Relaxed structures: InGaN2

In InGaN2, every N atom was replaced by P, As or Sb. Each began in the structure of InGaN2, and the atoms and the lattice relaxed within its symmetry.

InGaN2 (Pmn21), relaxed in r2SCAN:
{"group": "Pmn2_1", "cell": {"a": 3.348, "b": 5.892, "c": 5.409}, "sites": [["Ga", "2a", 0, 0.0804, 0.0035], ["In", "2a", 0, 0.4054, 0.5027], ["N", "2a", 0, 0.0591, 0.6375], ["N", "2a", 0, 0.3936, 0.1063]]}

InGaN2 (Pmn21), relaxed in r2SCAN+SOC:
{"group": "Pmn2_1", "cell": {"a": 3.347, "b": 5.891, "c": 5.409}, "sites": [["Ga", "2a", 0, 0.0804, 0.0035], ["In", "2a", 0, 0.4055, 0.5027], ["N", "2a", 0, 0.0591, 0.6374], ["N", "2a", 0, 0.3936, 0.1064]]}

InGaP2 (Pmn21), relaxed in r2SCAN:
{"group": "Pmn2_1", "cell": {"a": 3.994, "b": 6.976, "c": 6.57}, "sites": [["Ga", "2a", 0, 0.0782, 0.0004], ["In", "2a", 0, 0.4106, 0.4999], ["P", "2a", 0, 0.0671, 0.6351], ["P", "2a", 0, 0.3978, 0.1146]]}

InGaAs2 (Pmn21), relaxed in r2SCAN:
{"group": "Pmn2_1", "cell": {"a": 4.143, "b": 7.226, "c": 6.815}, "sites": [["As", "2a", 0, 0.068, 0.6346], ["As", "2a", 0, 0.3988, 0.1152], ["Ga", "2a", 0, 0.0782, 0.0003], ["In", "2a", 0, 0.4111, 0.4998]]}

InGaAs2 (Pmn21), relaxed in PBEsol:
{"group": "Pmn2_1", "cell": {"a": 4.132, "b": 7.207, "c": 6.799}, "sites": [["As", "2a", 0, 0.0675, 0.6344], ["As", "2a", 0, 0.3989, 0.1156], ["Ga", "2a", 0, 0.0781, 0.9998], ["In", "2a", 0, 0.4104, 0.5002]]}

InGaSb2 (Pmn21), relaxed in r2SCAN:
{"group": "Pmn2_1", "cell": {"a": 4.467, "b": 7.773, "c": 7.354}, "sites": [["Ga", "2a", 0, 0.0778, 0.0004], ["In", "2a", 0, 0.4117, 0.4993], ["Sb", "2a", 0, 0.0701, 0.6341], ["Sb", "2a", 0, 0.4007, 0.1162]]}

InGaSb2 (Pmn21), relaxed in r2SCAN+SOC:
{"group": "Pmn2_1", "cell": {"a": 4.467, "b": 7.774, "c": 7.36}, "sites": [["Ga", "2a", 0, 0.0777, 0.0004], ["In", "2a", 0, 0.4116, 0.4991], ["Sb", "2a", 0, 0.0701, 0.6343], ["Sb", "2a", 0, 0.4007, 0.1162]]}
